Computed properties of Zr2Ir2BiSb (P-4m2)

This crystal was derived from HfIrSb (F-43m) by replacing 50% of the Sb by Bi in an ordered pattern, then replacing Hf by Zr.

How was it computed?
HSE06: hybrid DFT (our DFT code), gave the structure
r2SCAN: meta-GGA DFT (our DFT code), relaxed for itself
PET-OMAD-S: machine-learned potential, relaxed for itself
SCAN+rVV10: meta-GGA DFT (VASP), relaxed for itself

Computing times, on virtual CPUs of a shared AMD EPYC server
Method | k-points | One run
HSE06 (our DFT code) | 6×6×4 | 75 s on 2 CPUs
r2SCAN (our DFT code) | 6×6×4 | 41 s on 1 CPU
SCAN+rVV10 (VASP) | 6×6×4 | not given
B3PW91 (VASP) | 4×4×3 | not given
PET-OMAD-S | n/a | under 1 s on 1 CPU
One run is the wall time to compute the 6-atom cell from scratch, at fixed geometry with those k-points, plus any analysis of its bands, orbitals and charges, which differs between methods. Semilocal runs correct the energies, forces and stresses of B3PW91 (VASP) for a coarse k-mesh, and a single run's time leaves them out.

Spin-orbit coupling is left out of the properties listed below, though the crystal holds Bi, Ir and Sb. SCAN+rVV10 is the meta-GGA SCAN with nonlocal correlation for dispersion forces. SCAN+rVV10 typically makes a semiconductor's gap 0.8 eV too narrow.

Where are the atoms?
The crystal is tetragonal, P-4m2 (No. 115), with a = 4.493 Å, c = 6.358 Å. Its sites are Bi 1d (0, 0, 1/2); Sb 1b (1/2, 1/2, 0); Zr 1a (0, 0, 0), 1c (1/2, 1/2, 1/2); Ir 2g (0, 1/2, 0.243).

What is known of its stability?
At 0 K, HSE06 finds no imaginary vibration at the zone centre.

What does the calculation predict?
Property | HSE06 | r2SCAN | PET-OMAD-S | SCAN+rVV10
Band gap (eV) | 1.73 | 1.23 | n/a | 1.19
Formation energy (eV/atom) | −1.053 | −0.947 | −0.785 | −1.024
Volume per atom (Å³) | 21.40 | 21.70 | 21.31 | 21.13
Bulk modulus (GPa) | n/a | n/a | 140 | n/a
Harmonic-mean electron mass (m_e) | n/a | 0.186 | n/a | 0.168
Harmonic-mean hole mass (m_e) | n/a | 0.28 | n/a | 0.27
Shear modulus (GPa) | n/a | n/a | 52 | n/a

In HSE06 the gap is direct. LDA in the program VASP disagrees on the shear modulus, giving 70 GPa. Local-orbital optB88-vdW in the program CP2K disagrees on the band gap, giving 0.70 eV. rSCAN in the program GPAW has no result, as it didn't converge within the allowed steps.